Relaxed structures: AuSn2

Biaxial strain was applied to AuSn2 in the (010) plane. Positive strain is tensile. The atoms and the rest of the lattice relaxed, so that the only stress is the imposed one.

AuSn2 (Pnnm), relaxed in r2SCAN (our DFT code):
{"group": "Pnnm", "cell": {"a": 5.448, "b": 6.973, "c": 4.001}, "sites": [["Au", "2a", 0, 0, 0], ["Sn", "4g", 0.1973, 0.3607, 0]]}

AuSn2 (Pnnm), relaxed in rev-vdW-DF2 (VASP):
{"group": "Pnnm", "cell": {"a": 5.577, "b": 7.087, "c": 3.896}, "sites": [["Au", "2a", 0, 0, 0], ["Sn", "4g", 0.1915, 0.3588, 0]]}

AuSn2 (Pnnm), relaxed in BEEF-vdW (VASP) (doubtful: it relaxed to a cell whose proportions differ from the given one's by over 8%):
{"group": "Pnnm", "cell": {"a": 5.775, "b": 7.282, "c": 3.885}, "sites": [["Au", "2a", 0, 0, 0], ["Sn", "4g", 0.1869, 0.3579, 0]]}

AuSn2 (Pnnm), relaxed in HSE06 (our DFT code):
{"group": "Pnnm", "cell": {"a": 5.659, "b": 6.917, "c": 3.872}, "sites": [["Au", "2a", 0, 0, 0], ["Sn", "4g", 0.1947, 0.3624, 0]]}

AuSn2 (Pnnm), +1.5% biaxial strain in the (010) plane, relaxed in r2SCAN (our DFT code):
{"group": "Pnnm", "cell": {"a": 5.525, "b": 6.868, "c": 4.065}, "sites": [["Au", "2a", 0, 0, 0], ["Sn", "4g", 0.2033, 0.3641, 0]]}

AuSn2 (Pnnm), +1.5% biaxial strain in the (010) plane, relaxed in PBEsol (our DFT code):
{"group": "Pnnm", "cell": {"a": 5.582, "b": 6.879, "c": 3.932}, "sites": [["Au", "2a", 0, 0, 0], ["Sn", "4g", 0.1982, 0.3621, 0]]}

AuSn2 (Pnnm), +1.5% biaxial strain in the (010) plane, relaxed in rev-vdW-DF2 (VASP):
{"group": "Pnnm", "cell": {"a": 5.661, "b": 6.979, "c": 3.955}, "sites": [["Au", "2a", 0, 0, 0], ["Sn", "4g", 0.1969, 0.362, 0]]}

AuSn2 (Pnnm), +1.5% biaxial strain in the (010) plane, relaxed in HSE06 (our DFT code):
{"group": "Pnnm", "cell": {"a": 5.741, "b": 6.853, "c": 3.932}, "sites": [["Au", "2a", 0, 0, 0], ["Sn", "4g", 0.1983, 0.3652, 0]]}

AuSn2 (Pnnm), +3% biaxial strain in the (010) plane, relaxed in r2SCAN (our DFT code):
{"group": "Pnnm", "cell": {"a": 5.606, "b": 6.714, "c": 4.125}, "sites": [["Au", "2a", 0, 0, 0], ["Sn", "4g", 0.2096, 0.37, 0]]}

AuSn2 (Pnnm), +3% biaxial strain in the (010) plane, relaxed in PBEsol (our DFT code):
{"group": "Pnnm", "cell": {"a": 5.665, "b": 6.711, "c": 3.99}, "sites": [["Au", "2a", 0, 0, 0], ["Sn", "4g", 0.2049, 0.3678, 0]]}

AuSn2 (Pnnm), +3% biaxial strain in the (010) plane, relaxed in rev-vdW-DF2 (VASP):
{"group": "Pnnm", "cell": {"a": 5.745, "b": 6.799, "c": 4.013}, "sites": [["Au", "2a", 0, 0, 0], ["Sn", "4g", 0.2036, 0.368, 0]]}

AuSn2 (Pnnm), +3% biaxial strain in the (010) plane, relaxed in HSE06 (our DFT code):
{"group": "Pnnm", "cell": {"a": 5.826, "b": 6.773, "c": 3.99}, "sites": [["Au", "2a", 0, 0, 0], ["Sn", "4g", 0.202, 0.3689, 0]]}

AuSn2 (Pnnm), +4.5% biaxial strain in the (010) plane, relaxed in r2SCAN (our DFT code):
{"group": "Pnnm", "cell": {"a": 5.688, "b": 6.553, "c": 4.186}, "sites": [["Au", "2a", 0, 0, 0], ["Sn", "4g", 0.215, 0.3764, 0]]}

AuSn2 (Pnnm), +4.5% biaxial strain in the (010) plane, relaxed in PBEsol (our DFT code):
{"group": "Pnnm", "cell": {"a": 5.747, "b": 6.566, "c": 4.048}, "sites": [["Au", "2a", 0, 0, 0], ["Sn", "4g", 0.2099, 0.3738, 0]]}

AuSn2 (Pnnm), +4.5% biaxial strain in the (010) plane, relaxed in rev-vdW-DF2 (VASP):
{"group": "Pnnm", "cell": {"a": 5.828, "b": 6.651, "c": 4.072}, "sites": [["Au", "2a", 0, 0, 0], ["Sn", "4g", 0.2085, 0.3738, 0]]}

AuSn2 (Pnnm), +4.5% biaxial strain in the (010) plane, relaxed in BEEF-vdW (VASP) (doubtful: it relaxed to a cell whose proportions differ from the given one's by over 8%):
{"group": "Pnnm", "cell": {"a": 6.039, "b": 6.832, "c": 4.058}, "sites": [["Au", "2a", 0, 0, 0], ["Sn", "4g", 0.2038, 0.3736, 0]]}

AuSn2 (Pnnm), +4.5% biaxial strain in the (010) plane, relaxed in HSE06 (our DFT code):
{"group": "Pnnm", "cell": {"a": 5.911, "b": 6.592, "c": 4.048}, "sites": [["Au", "2a", 0, 0, 0], ["Sn", "4g", 0.2078, 0.3752, 0]]}

AuSn2 (Pnnm), +4.5% biaxial strain in the (010) plane, other dimensions held, relaxed in r2SCAN (our DFT code):
{"group": "Pnnm", "cell": {"a": 5.688, "b": 6.972, "c": 4.186}, "sites": [["Au", "2a", 0, 0, 0], ["Sn", "4g", 0.2086, 0.3675, 0]]}

AuSn2 (Pnnm), +4.5% biaxial strain in the (010) plane, other dimensions held, relaxed in PBEsol (our DFT code):
{"group": "Pnnm", "cell": {"a": 5.747, "b": 6.975, "c": 4.048}, "sites": [["Au", "2a", 0, 0, 0], ["Sn", "4g", 0.2044, 0.3651, 0]]}

AuSn2 (Pnnm), +4.5% biaxial strain in the (010) plane, other dimensions held, relaxed in rev-vdW-DF2 (VASP):
{"group": "Pnnm", "cell": {"a": 5.828, "b": 7.085, "c": 4.072}, "sites": [["Au", "2a", 0, 0, 0], ["Sn", "4g", 0.2029, 0.3651, 0]]}

AuSn2 (Pnnm), +4.5% biaxial strain in the (010) plane, other dimensions held, relaxed in HSE06 (our DFT code):
{"group": "Pnnm", "cell": {"a": 5.911, "b": 6.917, "c": 4.048}, "sites": [["Au", "2a", 0, 0, 0], ["Sn", "4g", 0.2031, 0.3689, 0]]}
